Relaxed structures: MgCd2S3

In MgCd2S3, every Mg atom was replaced by Be or Zn. Each began in the structure of MgCd2S3, and the atoms and the lattice relaxed within its symmetry.

BeCd2S3 (Cmc21), relaxed in r2SCAN:
{"group": "Cmc2_1", "cell": {"a": 11.747, "b": 6.797, "c": 6.312}, "sites": [["Be", "4a", 0, 0.1538, 0.9954], ["Cd", "8b", 0.159, 0.3257, 0.4975], ["S", "4a", 0, 0.1221, 0.3362], ["S", "8b", 0.1464, 0.3117, 0.8998]]}

BeCd2S3 (Cmc21), relaxed in PBEsol:
{"group": "Cmc2_1", "cell": {"a": 11.63, "b": 6.733, "c": 6.27}, "sites": [["Be", "4a", 0, 0.1534, 0.9958], ["Cd", "8b", 0.159, 0.3263, 0.4981], ["S", "4a", 0, 0.1227, 0.3361], ["S", "8b", 0.1466, 0.3116, 0.8991]]}

ZnCd2S3 (Cmc21), relaxed in r2SCAN:
{"group": "Cmc2_1", "cell": {"a": 12.132, "b": 7.008, "c": 6.569}, "sites": [["Cd", "8b", 0.1631, 0.3295, 0.4991], ["S", "4a", 0, 0.1454, 0.3559], ["S", "8b", 0.1567, 0.3232, 0.8868], ["Zn", "4a", 0, 0.1603, 0.9987]]}

ZnCd2S3 (Cmc21), relaxed in r2SCAN+D3(BJ):
{"group": "Cmc2_1", "cell": {"a": 12.068, "b": 6.971, "c": 6.536}, "sites": [["Cd", "8b", 0.163, 0.3294, 0.4991], ["S", "4a", 0, 0.1452, 0.3557], ["S", "8b", 0.1567, 0.3233, 0.8868], ["Zn", "4a", 0, 0.1603, 0.9988]]}
